Relaxed structures: TiSiO4

A uniaxial stress strained TiSiO4 along [110]. Positive strain is tensile. Indices refer to the conventional cell of the ordered crystal (I-4m2). The atoms and the rest of the lattice relaxed, so that the only stress is the imposed one.

TiSiO4 (I-4m2), relaxed in PBEsol (VASP):
{"group": "I-4m2", "cell": {"a": 3.596, "c": 9.335}, "sites": [["O", "4e", 0, 0, 0.1876], ["O", "4f", 0, 0.5, 0.5332], ["Si", "2a", 0, 0, 0], ["Ti", "2d", 0, 0.5, 0.75]]}

TiSiO4 (I-4m2), relaxed in PBEsol+U (Quantum ESPRESSO):
{"group": "I-4m2", "cell": {"a": 3.617, "c": 9.298}, "sites": [["O", "4e", 0, 0, 0.1877], ["O", "4f", 0, 0.5, 0.5324], ["Si", "2a", 0, 0, 0], ["Ti", "2d", 0, 0.5, 0.75]]}

TiSiO4 (I-4m2), relaxed in WC (SIESTA):
{"group": "I-4m2", "cell": {"a": 3.606, "c": 9.319}, "sites": [["O", "4e", 0, 0, 0.1881], ["O", "4f", 0, 0.5, 0.5332], ["Si", "2a", 0, 0, 0], ["Ti", "2d", 0, 0.5, 0.75]]}

TiSiO4 (I-4m2), -1.2% uniaxial strain along [110], relaxed in PBEsol (VASP):
{"group": "F222", "cell": {"a": 5.025, "b": 5.109, "c": 9.372}, "sites": [["O", "8g", 0, 0, 0.1872], ["O", "8h", 0.25, 0.25, 0.5335], ["Si", "4a", 0, 0, 0], ["Ti", "4d", 0.25, 0.25, 0.75]]}

TiSiO4 (I-4m2), +1.2% uniaxial strain along [110], relaxed in PBEsol (VASP):
{"group": "F222", "cell": {"a": 5.064, "b": 5.147, "c": 9.3}, "sites": [["O", "8g", 0, 0, 0.1881], ["O", "8h", 0.25, 0.25, 0.0329], ["Si", "4a", 0, 0, 0], ["Ti", "4c", 0.25, 0.25, 0.25]]}

TiSiO4 (I-4m2), +2.4% uniaxial strain along [110], relaxed in PBEsol (VASP):
{"group": "F222", "cell": {"a": 5.044, "b": 5.208, "c": 9.266}, "sites": [["O", "8g", 0, 0, 0.1885], ["O", "8h", 0.25, 0.25, 0.0327], ["Si", "4a", 0, 0, 0], ["Ti", "4c", 0.25, 0.25, 0.25]]}

TiSiO4 (I-4m2), +2.4% uniaxial strain along [110], relaxed in PBEsol+U (Quantum ESPRESSO):
{"group": "F222", "cell": {"a": 5.073, "b": 5.239, "c": 9.23}, "sites": [["O", "8g", 0, 0, 0.1885], ["O", "8h", 0.25, 0.25, 0.032], ["Si", "4a", 0, 0, 0], ["Ti", "4c", 0.25, 0.25, 0.25]]}

TiSiO4 (I-4m2), +2.4% uniaxial strain along [110], relaxed in r2SCAN (VASP):
{"group": "F222", "cell": {"a": 5.056, "b": 5.218, "c": 9.225}, "sites": [["O", "8g", 0, 0, 0.1883], ["O", "8h", 0.25, 0.25, 0.0315], ["Si", "4a", 0, 0, 0], ["Ti", "4c", 0.25, 0.25, 0.25]]}

TiSiO4 (I-4m2), +2.4% uniaxial strain along [110], relaxed in WC (SIESTA):
{"group": "F222", "cell": {"a": 5.057, "b": 5.222, "c": 9.251}, "sites": [["O", "8g", 0, 0, 0.189], ["O", "8h", 0.25, 0.25, 0.0327], ["Si", "4a", 0, 0, 0], ["Ti", "4c", 0.25, 0.25, 0.25]]}

TiSiO4 (I-4m2), +2.4% uniaxial strain along [110], other dimensions held, relaxed in PBEsol (VASP):
{"group": "F222", "cell": {"a": 5.086, "b": 5.208, "c": 9.335}, "sites": [["O", "8g", 0, 0, 0.1878], ["O", "8h", 0.25, 0.25, 0.0337], ["Si", "4a", 0, 0, 0], ["Ti", "4c", 0.25, 0.25, 0.25]]}
